Relaxed structures: NbSn2Se6

Sheets with different numbers of layers were taken from layered NbSn2Se6, stacked as in the bulk. Each sheet stands free in vacuum, and its atoms and in-plane lattice relaxed.

A sheet of NbSn2Se6 (C2/m), 1 layer, relaxed in PBE+D3(BJ) (VASP):
9
Lattice="10.2613 -0.0028 0 -0.6595 3.6223 0 0 0 16.2708" pbc="T T F"
Se 4.122 2.622 6.496
Se 1.034 0.188 6.578
Se 7.87 1.433 6.603
Sn 3.325 0.605 8.093
Nb -0.33 1.811 8.135
Sn 6.276 3.014 8.177
Se 1.731 2.186 9.668
Se 8.568 3.431 9.693
Se 5.48 0.998 9.775

A sheet of NbSn2Se6 (C2/m), 2 layers, relaxed in PBE+D3(BJ) (VASP):
18
Lattice="10.2535 -0.0107 0 -0.6618 3.6348 0 0 0 22.1336" pbc="T T F"
Se 4.212 2.645 6.284
Se 8.072 1.47 6.571
Se 0.994 0.181 6.661
Sn 3.389 0.617 7.866
Sn 6.334 3.031 7.962
Nb -0.235 1.835 8.373
Se 5.543 1.009 9.571
Se 1.893 2.222 9.604
Se 8.546 3.434 9.749
Se 7.672 1.397 12.385
Se 4.071 2.619 12.529
Se 1.083 0.197 12.562
Nb 6.199 3.006 13.761
Sn 9.884 1.8 14.172
Sn 3.237 0.589 14.267
Se 5.631 1.025 15.472
Se 8.145 3.361 15.563
Se 1.752 2.197 15.85
